Crystal record: ReRuFeAl (F-43m)

ReRuFeAl was derived from MnRuFeAl (F-43m) by replacing Mn by Re.

How was it computed?
The geometry is from PBEsol (VASP, 500 eV cutoff) under symmetry constraints. Values from the machine-learned potential MACE-MPA-0 and r2SCAN (GPAW) follow a separate relaxation.

Computing times, on virtual CPUs of a shared Intel Xeon server
Method | k-points | One run
PBEsol (VASP) | 12×12×12 | not given
r2SCAN (GPAW) | 12×12×12 | 2.4 min on 8 CPUs
r2SCAN (VASP) | 12×12×12 | not given
MACE-MPA-0 | n/a | under 1 s on 1 CPU
PBEsol+DMFT (w2dynamics) | 18×18×18 | not given
One run is the wall time to compute the 4-atom cell from scratch, at fixed geometry with those k-points, plus any analysis of its bands, orbitals and charges, which differs between methods. DMFT's k-points and times are for primitive cells, which can have fewer atoms, and one run covers its bands and all the iterations of its loop.

A machine-learned potential finds that this structure, once disturbed, distorts and gains at least 9 meV per atom. Bulk ReRuFeAl was computed with parallel spins. At its relaxed geometry under PBEsol, the lower of two antiparallel starts ends within 15 meV per magnetic atom, so the true order is left open.

Where are the atoms?
The crystal is cubic (F-43m). Its primitive cell in JSON:
{"lattice_angstrom": [[0.0, 2.9667, 2.9667], [2.9667, 0.0, 2.9667], [2.9667, 2.9667, 0.0]], "species": ["Al", "Re", "Fe", "Ru"], "fractional": [[0.5, 0.5, 0.5], [0.0, 0.0, 0.0], [0.75, 0.75, 0.75], [0.25, 0.25, 0.25]]}

What is known of its stability?
At 0 K, PBEsol finds no imaginary vibration at the zone centre, though MACE-MPA-0 finds it unstable, with imaginary vibration in a supercell of 32 atoms (down to 32i cm⁻¹).

What does the calculation predict?
Property | Method and value
Formation energy (eV/atom) | PBEsol gives −0.099, MACE-MPA-0 gives −0.101
Spin moment per atom (μB) | PBEsol gives 0.41, r2SCAN gives 0.60
Volume per atom (Å³) | PBEsol gives 13.06, MACE-MPA-0 gives 13.62
Bulk modulus (GPa) | PBEsol gives 262, MACE-MPA-0 gives 235

It has no band gap in PBEsol, and the states at the Fermi level are mainly Fe d and Re d. Dynamical mean-field theory (PBEsol+DMFT in w2dynamics; U = 6.6 eV and J = 0.82 eV on Fe d; U = 4.7 eV and J = 0.62 eV on Ru d) describes the paramagnet at 600 K. Such results depend on U and J. The paramagnet is a bad metal, in which d electrons of Fe scatter too strongly to form quasiparticles, so it has no mass enhancement. It has unscreened d moments of up to 1.5 μB.